Relaxed structures: SiO2

In SiO2, every Si atom was replaced by Ti, Ge or Sn. Each began in the structure of SiO2, and the atoms and the lattice relaxed within its symmetry.

TiO2 (C2221), relaxed in PBEsol (GPAW):
{"group": "C222_1", "cell": {"a": 5.907, "b": 10.232, "c": 9.632}, "sites": [["O", "4a", 0.0026, 0.5, 0], ["O", "4b", 0, 0.3333, 0.25], ["O", "8c", 0.2479, 0.2502, 0.5008], ["Ti", "8c", 0.0017, 0.3333, 0.0623]]}

SnO2 (C2221), unstable to distortion according to a learned potential, relaxed in PBEsol (GPAW):
{"group": "C222_1", "cell": {"a": 5.665, "b": 9.795, "c": 9.693}, "sites": [["O", "4a", 0.2348, 0, 0.5], ["O", "4b", 0, 0.3615, 0.75], ["O", "8c", 0.1605, 0.31, 0.4394], ["Sn", "8c", 0.1061, 0.3354, 0.936]]}
